Relaxed structures: Hf2InN

In Hf2InN, one N atom in 7 was replaced by B, P or As. All runs used one cell of 28 atoms, in which the atoms and the lattice relaxed.

Hf2InN (R-3m), relaxed in r2SCAN+SOC:
{"group": "R-3m", "cell": {"a": 3.221, "c": 22.331}, "sites": [["Hf", "6c", 0, 0, 0.2229], ["In", "3a", 0, 0, 0], ["N", "3b", 0, 0, 0.5]]}

Hf2InN (R-3m), relaxed in HSE06:
{"group": "R-3m", "cell": {"a": 3.223, "c": 22.394}, "sites": [["Hf", "6c", 0, 0, 0.2227], ["In", "3a", 0, 0, 0], ["N", "3b", 0, 0, 0.5]]}

B substituting for N in Hf2InN (R-3m), 1 in 7, relaxed in r2SCAN:
{"group": "R-3", "cell": {"a": 8.594, "c": 22.315}, "sites": [["B", "3b", 0, 0, 0.5], ["Hf", "6c", 0, 0, 0.2235], ["Hf", "18f", 0.0463, 0.2378, 0.8893], ["Hf", "18f", 0.0494, 0.2432, 0.4436], ["In", "3a", 0, 0, 0], ["In", "18f", 0.0511, 0.2386, 0.6662], ["N", "18f", 0.0458, 0.2352, 0.1665]]}

B substituting for N in Hf2InN (R-3m), 1 in 7, relaxed in PBEsol:
{"group": "R-3", "cell": {"a": 8.535, "c": 22.173}, "sites": [["B", "3a", 0, 0, 0], ["Hf", "6c", 0, 0, 0.2767], ["Hf", "18f", 0.0461, 0.8082, 0.3892], ["Hf", "18f", 0.0494, 0.8056, 0.9435], ["In", "3b", 0, 0, 0.5], ["In", "18f", 0.0511, 0.8128, 0.1662], ["N", "18f", 0.046, 0.8104, 0.6666]]}

B substituting for N in Hf2InN (R-3m), 1 in 7, relaxed in r2SCAN+SOC:
{"group": "R-3", "cell": {"a": 8.588, "c": 22.293}, "sites": [["B", "3a", 0, 0, 0], ["Hf", "6c", 0, 0, 0.2765], ["Hf", "18f", 0.0463, 0.8085, 0.3893], ["Hf", "18f", 0.0494, 0.8062, 0.9436], ["In", "3b", 0, 0, 0.5], ["In", "18f", 0.0511, 0.8125, 0.1662], ["N", "18f", 0.0458, 0.8105, 0.6665]]}

B substituting for N in Hf2InN (R-3m), 1 in 7, relaxed in HSE06:
{"group": "R-3", "cell": {"a": 8.595, "c": 22.362}, "sites": [["B", "3a", 0, 0, 0], ["Hf", "6c", 0, 0, 0.2765], ["Hf", "18f", 0.0464, 0.8085, 0.3891], ["Hf", "18f", 0.0494, 0.8059, 0.9438], ["In", "3b", 0, 0, 0.5], ["In", "18f", 0.0512, 0.8126, 0.1661], ["N", "18f", 0.0459, 0.8107, 0.6665]]}

P substituting for N in Hf2InN (R-3m), 1 in 7, relaxed in r2SCAN:
{"group": "R-3", "cell": {"a": 8.655, "c": 22.408}, "sites": [["Hf", "6c", 0, 0, 0.2229], ["Hf", "18f", 0.0457, 0.2374, 0.8891], ["Hf", "18f", 0.0532, 0.2576, 0.4413], ["In", "3a", 0, 0, 0], ["In", "18f", 0.0546, 0.2376, 0.6655], ["N", "18f", 0.0445, 0.2343, 0.1661], ["P", "3b", 0, 0, 0.5]]}

P substituting for N in Hf2InN (R-3m), 1 in 7, relaxed in PBEsol:
{"group": "R-3", "cell": {"a": 8.602, "c": 22.234}, "sites": [["Hf", "6c", 0, 0, 0.2228], ["Hf", "18f", 0.045, 0.2372, 0.889], ["Hf", "18f", 0.053, 0.2579, 0.4412], ["In", "3a", 0, 0, 0], ["In", "18f", 0.0545, 0.2374, 0.6655], ["N", "18f", 0.0444, 0.2344, 0.1663], ["P", "3b", 0, 0, 0.5]]}

P substituting for N in Hf2InN (R-3m), 1 in 7, relaxed in r2SCAN+SOC:
{"group": "R-3", "cell": {"a": 8.649, "c": 22.383}, "sites": [["Hf", "6c", 0, 0, 0.223], ["Hf", "18f", 0.0457, 0.2374, 0.8891], ["Hf", "18f", 0.0531, 0.2575, 0.4413], ["In", "3a", 0, 0, 0], ["In", "18f", 0.0547, 0.2377, 0.6655], ["N", "18f", 0.0445, 0.2343, 0.1661], ["P", "3b", 0, 0, 0.5]]}

P substituting for N in Hf2InN (R-3m), 1 in 7, relaxed in HSE06:
{"group": "R-3", "cell": {"a": 8.653, "c": 22.456}, "sites": [["Hf", "6c", 0, 0, 0.2773], ["Hf", "18f", 0.0454, 0.808, 0.3889], ["Hf", "18f", 0.053, 0.7956, 0.9414], ["In", "3b", 0, 0, 0.5], ["In", "18f", 0.0543, 0.8168, 0.1656], ["N", "18f", 0.0444, 0.8103, 0.6661], ["P", "3a", 0, 0, 0]]}

As substituting for N in Hf2InN (R-3m), 1 in 7, relaxed in r2SCAN:
{"group": "R-3", "cell": {"a": 8.703, "c": 22.396}, "sites": [["As", "3a", 0, 0, 0], ["Hf", "6c", 0, 0, 0.2773], ["Hf", "18f", 0.045, 0.8075, 0.3888], ["Hf", "18f", 0.0555, 0.7901, 0.9402], ["In", "3b", 0, 0, 0.5], ["In", "18f", 0.0581, 0.8208, 0.1651], ["N", "18f", 0.0445, 0.8098, 0.6657]]}

As substituting for N in Hf2InN (R-3m), 1 in 7, relaxed in PBEsol:
{"group": "R-3", "cell": {"a": 8.648, "c": 22.224}, "sites": [["As", "3a", 0, 0, 0], ["Hf", "6c", 0, 0, 0.2774], ["Hf", "18f", 0.0442, 0.8071, 0.3888], ["Hf", "18f", 0.055, 0.7897, 0.9402], ["In", "3b", 0, 0, 0.5], ["In", "18f", 0.0576, 0.8206, 0.1651], ["N", "18f", 0.0441, 0.8096, 0.6661]]}

As substituting for N in Hf2InN (R-3m), 1 in 7, relaxed in r2SCAN+SOC:
{"group": "R-3", "cell": {"a": 8.698, "c": 22.37}, "sites": [["As", "3a", 0, 0, 0], ["Hf", "6c", 0, 0, 0.2773], ["Hf", "18f", 0.045, 0.8076, 0.3888], ["Hf", "18f", 0.0554, 0.7901, 0.9402], ["In", "3b", 0, 0, 0.5], ["In", "18f", 0.0581, 0.8209, 0.1651], ["N", "18f", 0.0445, 0.8097, 0.6658]]}

As substituting for N in Hf2InN (R-3m), 1 in 7, relaxed in HSE06:
{"group": "R-3", "cell": {"a": 8.699, "c": 22.447}, "sites": [["As", "3b", 0, 0, 0.5], ["Hf", "6c", 0, 0, 0.2224], ["Hf", "18f", 0.0446, 0.2374, 0.8886], ["Hf", "18f", 0.0551, 0.265, 0.4404], ["In", "3a", 0, 0, 0], ["In", "18f", 0.0577, 0.2371, 0.6652], ["N", "18f", 0.0443, 0.2345, 0.1658]]}
